Relaxed structures: Ta3W5

In Ta3W5, every Ta atom was replaced by Ti, Nb or Mo. Each began in the structure of Ta3W5, and the atoms and the lattice relaxed within its symmetry.

Ta3W5 (Cmmm), relaxed in PBEsol (our DFT code):
{"group": "Cmmm", "cell": {"a": 6.391, "b": 9.018, "c": 4.518}, "sites": [["Ta", "2a", 0, 0, 0], ["Ta", "4j", 0, 0.2497, 0.5], ["W", "2b", 0, 0.5, 0], ["W", "4e", 0.25, 0.25, 0], ["W", "4h", 0.2472, 0.5, 0.5]]}

Ta3W5 (Cmmm), relaxed in AM05 (VASP):
{"group": "Cmmm", "cell": {"a": 6.369, "b": 8.987, "c": 4.502}, "sites": [["Ta", "2a", 0, 0, 0], ["Ta", "4j", 0, 0.2498, 0.5], ["W", "2b", 0, 0.5, 0], ["W", "4e", 0.25, 0.25, 0], ["W", "4h", 0.2468, 0.5, 0.5]]}

Ta3W5 (Cmmm), relaxed in SCAN (VASP):
{"group": "Cmmm", "cell": {"a": 6.373, "b": 8.994, "c": 4.503}, "sites": [["Ta", "2a", 0, 0, 0], ["Ta", "4j", 0, 0.2495, 0.5], ["W", "2b", 0, 0.5, 0], ["W", "4e", 0.25, 0.25, 0], ["W", "4h", 0.2464, 0.5, 0.5]]}

Ta3W5 (Cmmm), relaxed in HISS (our DFT code):
{"group": "Cmmm", "cell": {"a": 6.433, "b": 9.041, "c": 4.514}, "sites": [["Ta", "2a", 0, 0, 0], ["Ta", "4j", 0, 0.249, 0.5], ["W", "2b", 0, 0.5, 0], ["W", "4e", 0.25, 0.25, 0], ["W", "4h", 0.246, 0.5, 0.5]]}

Ta3W5 (Cmmm), relaxed in HSE06 (our DFT code):
{"group": "Cmmm", "cell": {"a": 6.433, "b": 9.058, "c": 4.521}, "sites": [["Ta", "2a", 0, 0, 0], ["Ta", "4j", 0, 0.2493, 0.5], ["W", "2b", 0, 0.5, 0], ["W", "4e", 0.25, 0.25, 0], ["W", "4h", 0.2464, 0.5, 0.5]]}

Ti3W5 (Cmmm), relaxed in PBEsol (our DFT code):
{"group": "Cmmm", "cell": {"a": 6.267, "b": 8.886, "c": 4.454}, "sites": [["Ti", "2a", 0, 0, 0], ["Ti", "4j", 0, 0.2481, 0.5], ["W", "2b", 0, 0.5, 0], ["W", "4e", 0.25, 0.25, 0], ["W", "4h", 0.2471, 0.5, 0.5]]}

Ti3W5 (Cmmm), relaxed in AM05 (VASP):
{"group": "Cmmm", "cell": {"a": 6.246, "b": 8.855, "c": 4.438}, "sites": [["Ti", "2a", 0, 0, 0], ["Ti", "4j", 0, 0.2481, 0.5], ["W", "2b", 0, 0.5, 0], ["W", "4e", 0.25, 0.25, 0], ["W", "4h", 0.2463, 0.5, 0.5]]}

Ti3W5 (Cmmm), relaxed in SCAN (VASP):
{"group": "Cmmm", "cell": {"a": 6.287, "b": 8.845, "c": 4.458}, "sites": [["Ti", "2a", 0, 0, 0], ["Ti", "4j", 0, 0.2473, 0.5], ["W", "2b", 0, 0.5, 0], ["W", "4e", 0.25, 0.25, 0], ["W", "4h", 0.2439, 0.5, 0.5]]}

Ti3W5 (Cmmm), relaxed in HISS (our DFT code):
{"group": "Cmmm", "cell": {"a": 6.315, "b": 8.891, "c": 4.481}, "sites": [["Ti", "2a", 0, 0, 0], ["Ti", "4j", 0, 0.2449, 0.5], ["W", "2b", 0, 0.5, 0], ["W", "4e", 0.25, 0.25, 0], ["W", "4h", 0.2422, 0.5, 0.5]]}

Ti3W5 (Cmmm), relaxed in HSE06 (our DFT code):
{"group": "Cmmm", "cell": {"a": 6.334, "b": 8.894, "c": 4.479}, "sites": [["Ti", "2a", 0, 0, 0], ["Ti", "4j", 0, 0.2456, 0.5], ["W", "2b", 0, 0.5, 0], ["W", "4e", 0.25, 0.25, 0], ["W", "4h", 0.243, 0.5, 0.5]]}

Nb3W5 (Cmmm), relaxed in r2SCAN (our DFT code):
{"group": "Cmmm", "cell": {"a": 6.427, "b": 9.077, "c": 4.541}, "sites": [["Nb", "2a", 0, 0, 0], ["Nb", "4j", 0, 0.2506, 0.5], ["W", "2b", 0, 0.5, 0], ["W", "4e", 0.25, 0.25, 0], ["W", "4h", 0.2472, 0.5, 0.5]]}

Nb3W5 (Cmmm), relaxed in PBEsol (our DFT code):
{"group": "Cmmm", "cell": {"a": 6.387, "b": 9.025, "c": 4.514}, "sites": [["Nb", "2a", 0, 0, 0], ["Nb", "4j", 0, 0.2506, 0.5], ["W", "2b", 0, 0.5, 0], ["W", "4e", 0.25, 0.25, 0], ["W", "4h", 0.2477, 0.5, 0.5]]}

Nb3W5 (Cmmm), relaxed in SCAN (VASP):
{"group": "Cmmm", "cell": {"a": 6.399, "b": 9.049, "c": 4.517}, "sites": [["Nb", "2a", 0, 0, 0], ["Nb", "4j", 0, 0.2504, 0.5], ["W", "2b", 0, 0.5, 0], ["W", "4e", 0.25, 0.25, 0], ["W", "4h", 0.2456, 0.5, 0.5]]}

Nb3W5 (Cmmm), relaxed in HISS (our DFT code):
{"group": "Cmmm", "cell": {"a": 6.398, "b": 9.044, "c": 4.514}, "sites": [["Nb", "2a", 0, 0, 0], ["Nb", "4j", 0, 0.2504, 0.5], ["W", "2b", 0, 0.5, 0], ["W", "4e", 0.25, 0.25, 0], ["W", "4h", 0.247, 0.5, 0.5]]}

Nb3W5 (Cmmm), relaxed in HSE06 (our DFT code):
{"group": "Cmmm", "cell": {"a": 6.404, "b": 9.061, "c": 4.521}, "sites": [["Nb", "2a", 0, 0, 0], ["Nb", "4j", 0, 0.2504, 0.5], ["W", "2b", 0, 0.5, 0], ["W", "4e", 0.25, 0.25, 0], ["W", "4h", 0.2473, 0.5, 0.5]]}

Mo3W5 (Cmmm), relaxed in r2SCAN (our DFT code):
{"group": "Cmmm", "cell": {"a": 6.327, "b": 8.948, "c": 4.466}, "sites": [["Mo", "2a", 0, 0, 0], ["Mo", "4j", 0, 0.2504, 0.5], ["W", "2b", 0, 0.5, 0], ["W", "4e", 0.25, 0.25, 0], ["W", "4h", 0.2496, 0, 0.5]]}

Mo3W5 (Cmmm), relaxed in PBEsol (our DFT code):
{"group": "Cmmm", "cell": {"a": 6.295, "b": 8.897, "c": 4.443}, "sites": [["Mo", "2a", 0, 0, 0], ["Mo", "4j", 0, 0.2503, 0.5], ["W", "2b", 0, 0.5, 0], ["W", "4e", 0.25, 0.25, 0], ["W", "4h", 0.2495, 0, 0.5]]}

Mo3W5 (Cmmm), relaxed in SCAN (VASP):
{"group": "Cmmm", "cell": {"a": 6.292, "b": 8.889, "c": 4.437}, "sites": [["Mo", "2a", 0, 0, 0], ["Mo", "4j", 0, 0.2502, 0.5], ["W", "2b", 0, 0.5, 0], ["W", "4e", 0.25, 0.25, 0], ["W", "4h", 0.2496, 0.5, 0.5]]}

Mo3W5 (Cmmm), relaxed in HISS (our DFT code):
{"group": "Cmmm", "cell": {"a": 6.296, "b": 8.914, "c": 4.443}, "sites": [["Mo", "2a", 0, 0, 0], ["Mo", "4j", 0, 0.2506, 0.5], ["W", "2b", 0, 0.5, 0], ["W", "4e", 0.25, 0.25, 0], ["W", "4h", 0.249, 0, 0.5]]}

Mo3W5 (Cmmm), relaxed in HSE06 (our DFT code):
{"group": "Cmmm", "cell": {"a": 6.302, "b": 8.925, "c": 4.456}, "sites": [["Mo", "2a", 0, 0, 0], ["Mo", "4j", 0, 0.2505, 0.5], ["W", "2b", 0, 0.5, 0], ["W", "4e", 0.25, 0.25, 0], ["W", "4h", 0.2492, 0, 0.5]]}

Mo3W5 (Cmmm), held on the lattice of Ta3W5, relaxed in r2SCAN (our DFT code):
{"group": "Cmmm", "cell": {"a": 6.423, "b": 9.068, "c": 4.541}, "sites": [["Mo", "2a", 0, 0, 0], ["Mo", "4j", 0, 0.2504, 0.5], ["W", "2b", 0, 0.5, 0], ["W", "4e", 0.25, 0.25, 0], ["W", "4h", 0.2498, 0, 0.5]]}

Mo3W5 (Cmmm), held on the lattice of Ta3W5, relaxed in PBEsol (our DFT code):
{"group": "Cmmm", "cell": {"a": 6.39, "b": 9.018, "c": 4.519}, "sites": [["Mo", "2a", 0, 0, 0], ["Mo", "4j", 0, 0.2503, 0.5], ["W", "2b", 0, 0.5, 0], ["W", "4e", 0.25, 0.25, 0], ["W", "4h", 0.2497, 0, 0.5]]}

Mo3W5 (Cmmm), held on the lattice of Ta3W5, relaxed in SCAN (VASP):
{"group": "Cmmm", "cell": {"a": 6.373, "b": 8.995, "c": 4.503}, "sites": [["Mo", "2a", 0, 0, 0], ["Mo", "4j", 0, 0.2504, 0.5], ["W", "2b", 0, 0.5, 0], ["W", "4e", 0.25, 0.25, 0], ["W", "4h", 0.2493, 0.5, 0.5]]}

Mo3W5 (Cmmm), held on the lattice of Ta3W5, relaxed in HISS (our DFT code):
{"group": "Cmmm", "cell": {"a": 6.431, "b": 9.034, "c": 4.517}, "sites": [["Mo", "2a", 0, 0, 0], ["Mo", "4j", 0, 0.2506, 0.5], ["W", "2b", 0, 0.5, 0], ["W", "4e", 0.25, 0.25, 0], ["W", "4h", 0.2492, 0, 0.5]]}

Mo3W5 (Cmmm), held on the lattice of Ta3W5, relaxed in HSE06 (our DFT code):
{"group": "Cmmm", "cell": {"a": 6.433, "b": 9.058, "c": 4.521}, "sites": [["Mo", "2a", 0, 0, 0], ["Mo", "4j", 0, 0.2505, 0.5], ["W", "2b", 0, 0.5, 0], ["W", "4e", 0.25, 0.25, 0], ["W", "4h", 0.2493, 0, 0.5]]}
